Relaxed structures: ICl

One point defect at a time was put into ICl: Cl vacancy (1-fold site); I-on-Cl antisite (1-fold site); I vacancy (next to 1 Cl and 1 I). The perfect cell has 32 atoms. Its lattice was held, and the atoms relaxed.

ICl (Cm), relaxed in r2SCAN+D3(BJ):
{"group": "Cm", "cell": {"a": 8.776, "b": 7.095, "c": 6.085, "beta": 127.54}, "sites": [["Cl", "2a", 0.1812, 0.5, 0.8771], ["Cl", "2a", 0.3512, 0, 0.1053], ["I", "2a", 0.1885, 0, 0.5774], ["I", "2a", 0.4953, 0.5, 0.9913]]}

A neutral Cl vacancy (1-fold site) in ICl (Cm), 32-atom cell, spin-polarized, relaxed in r2SCAN+D3(BJ):
31
Lattice="1.7624 5.1736 9.8736 11.2687 0.3303 0.5182 3.6974 5.7029 -9.9565" pbc="T T T"
Cl 5.845 6.08 -7.971
Cl 11.388 6.188 -7.88
I 7.487 3.042 -4.73
I 15.803 8.557 -4.468
I 9.614 6.427 -4.322
I 4.234 5.563 -3.962
Cl 9.499 3.952 -3.157
Cl 3.851 3.144 -3.098
Cl 6.543 8.657 -3.111
Cl 12.51 8.876 -2.647
Cl 6.62 5.395 -1.393
Cl 12.202 5.336 -1.127
I 0.101 0.114 0.042
I 11.092 10.957 0.168
I 8.345 5.593 0.257
I 13.965 5.748 0.451
I 5.128 8.341 0.89
I 2.497 2.777 1.097
I 10.748 8.315 1.236
I 7.992 2.929 1.271
Cl 4.709 5.877 1.74
Cl 10.366 5.896 2.099
Cl 7.447 7.552 3.656
Cl 13.184 8.122 3.754
Cl 10.39 2.591 3.852
I 5.964 3.184 4.41
I 3.641 7.99 4.887
I 3.283 5.328 5.906
I 9.072 5.426 6.407
Cl 5.654 5.005 8.514
Cl 11.44 5.592 8.727

A neutral Cl vacancy (1-fold site) in ICl (Cm), 32-atom cell, spin-polarized, relaxed in rVV10:
31
Lattice="1.8314 5.3406 9.7164 11.2132 0.5607 0.4834 3.8144 5.7369 -9.7144" pbc="T T T"
Cl 6.011 6.113 -7.679
Cl 11.526 6.353 -7.645
I 7.577 3.195 -4.577
I 15.903 8.907 -4.342
I 9.725 6.593 -4.154
I 4.34 5.621 -3.827
Cl 9.613 4.053 -2.952
Cl 3.955 3.168 -2.943
Cl 6.715 8.804 -2.91
Cl 12.57 9.095 -2.558
Cl 6.669 5.667 -1.444
Cl 12.202 5.729 -1.19
I 0.082 0.092 0.033
I 11.25 11.278 0.238
I 8.416 5.825 0.267
I 13.991 6.073 0.45
I 5.253 8.482 0.945
I 2.535 2.809 1.12
I 8.011 3.099 1.241
I 10.849 8.578 1.286
Cl 4.817 5.953 1.811
Cl 10.469 6.122 2.165
Cl 7.575 7.986 3.56
Cl 13.214 8.606 3.634
Cl 10.349 2.948 3.68
I 5.924 3.348 4.284
I 3.763 8.196 4.846
I 3.335 5.481 5.842
I 9.09 5.67 6.299
Cl 5.66 5.337 8.294
Cl 11.378 5.975 8.467

A neutral I-on-Cl antisite (1-fold site) in ICl (Cm), 32-atom cell, relaxed in r2SCAN+D3(BJ):
32
Lattice="1.7624 5.1736 9.8736 11.2687 0.3303 0.5182 3.6974 5.7029 -9.9565" pbc="T T T"
Cl 5.682 6.084 -8.14
Cl 11.382 6.254 -7.922
I 10.262 8.466 -4.719
I 13.115 3.235 -4.482
I 4.237 5.666 -3.999
I 9.875 5.804 -3.734
Cl 6.535 8.724 -3.152
Cl 3.854 3.243 -3.139
Cl 9.468 3.377 -2.891
Cl 12.451 8.867 -2.702
Cl 6.633 5.41 -1.446
Cl 12.24 5.519 -1.183
I 8.37 5.652 0.187
I 11.23 0.396 0.443
I 13.981 5.806 0.437
I 2.34 2.782 0.935
I 5.078 8.288 0.867
I 8.07 2.983 1.174
I 10.763 8.413 1.187
Cl 4.726 5.88 1.756
Cl 10.375 5.992 2.051
I 4.625 2.671 3.314
Cl 7.476 7.896 3.507
Cl 10.39 2.689 3.817
Cl 13.146 8.163 3.753
I 9.221 8.178 5.134
I 12.109 2.96 5.466
I 3.23 5.45 5.938
I 8.957 5.483 6.261
Cl 5.667 5.095 8.465
Cl 11.277 5.374 8.674
I 7.424 5.347 10.077

A neutral I-on-Cl antisite (1-fold site) in ICl (Cm), 32-atom cell, relaxed in rVV10:
32
Lattice="1.8314 5.3406 9.7164 11.2132 0.5607 0.4834 3.8144 5.7369 -9.7144" pbc="T T T"
Cl 5.833 6.124 -7.865
Cl 11.506 6.409 -7.648
I 10.419 8.698 -4.538
I 13.118 3.475 -4.404
I 4.338 5.721 -3.871
I 9.959 5.978 -3.597
Cl 3.955 3.262 -2.988
Cl 6.737 8.839 -2.954
Cl 9.53 3.511 -2.757
Cl 12.627 9.128 -2.517
Cl 6.663 5.658 -1.474
Cl 12.24 5.934 -1.257
I 8.425 5.866 0.215
I 11.173 0.614 0.413
I 14.008 6.146 0.43
I 2.341 2.829 0.912
I 5.206 8.409 0.934
I 8.076 3.139 1.185
I 10.856 8.674 1.233
Cl 4.858 5.968 1.845
Cl 10.472 6.215 2.117
I 4.611 2.832 3.217
Cl 7.548 8.292 3.375
Cl 10.346 3.054 3.646
Cl 13.182 8.61 3.629
I 9.316 8.5 5.064
I 12.096 3.271 5.348
I 3.311 5.567 5.875
I 8.988 5.747 6.156
Cl 5.678 5.432 8.239
Cl 11.255 5.786 8.439
I 7.46 5.633 9.91

A neutral I vacancy (next to 1 Cl and 1 I) in ICl (Cm), 32-atom cell, spin-polarized, relaxed in r2SCAN+D3(BJ):
31
Lattice="1.7624 5.1736 9.8736 11.2687 0.3303 0.5182 3.6974 5.7029 -9.9565" pbc="T T T"
Cl 5.665 6.128 -8.18
Cl 11.326 6.362 -7.908
I 7.486 3.145 -4.784
I 13.115 3.316 -4.507
I 4.218 5.802 -4.079
I 9.896 5.909 -3.767
Cl 3.858 3.388 -3.197
Cl 6.591 8.774 -3.248
Cl 12.16 8.939 -3.035
Cl 9.506 3.498 -2.915
Cl 6.635 5.476 -1.476
Cl 12.198 3.792 -0.331
I 0.152 0.094 0.104
I 8.386 5.725 0.147
I 5.588 0.348 0.193
I 2.689 4.601 0.349
I 5.082 8.297 0.866
I 10.752 8.544 1.098
I 8.036 3.064 1.188
Cl 4.664 5.861 1.703
Cl 10.39 6.131 1.982
Cl 4.711 2.514 3.483
Cl 7.515 8.058 3.462
Cl 10.464 2.873 3.658
Cl 13.15 8.229 3.72
I 6.466 2.857 5.089
I 12.172 3.065 5.321
I 3.275 5.489 5.874
I 8.898 5.674 6.102
Cl 5.619 5.342 8.427
Cl 11.383 5.363 8.788

A neutral I vacancy (next to 1 Cl and 1 I) in ICl (Cm), 32-atom cell, spin-polarized, relaxed in rVV10:
31
Lattice="1.8314 5.3406 9.7164 11.2132 0.5607 0.4834 3.8144 5.7369 -9.7144" pbc="T T T"
Cl 5.904 6.304 -7.887
Cl 11.464 6.515 -7.658
I 7.514 3.27 -4.68
I 13.111 3.557 -4.446
I 4.291 5.863 -3.921
I 9.982 6.072 -3.623
Cl 3.937 3.413 -3.043
Cl 6.772 8.906 -3.04
Cl 12.281 9.161 -2.886
Cl 9.591 3.631 -2.757
Cl 6.646 5.746 -1.509
Cl 12.18 3.98 -0.307
I 0.228 0.171 0.141
I 5.554 0.462 0.175
I 8.425 5.945 0.166
I 2.765 4.642 0.404
I 5.254 8.507 0.933
I 10.872 8.784 1.122
I 8.033 3.224 1.182
Cl 4.749 5.973 1.732
Cl 10.49 6.347 2.026
Cl 4.65 2.689 3.331
Cl 7.58 8.399 3.352
Cl 10.416 3.212 3.488
Cl 13.19 8.686 3.569
I 6.442 3.04 4.97
I 12.149 3.376 5.203
I 3.343 5.613 5.798
I 8.942 5.918 6.02
Cl 5.618 5.656 8.21
Cl 11.434 5.862 8.582
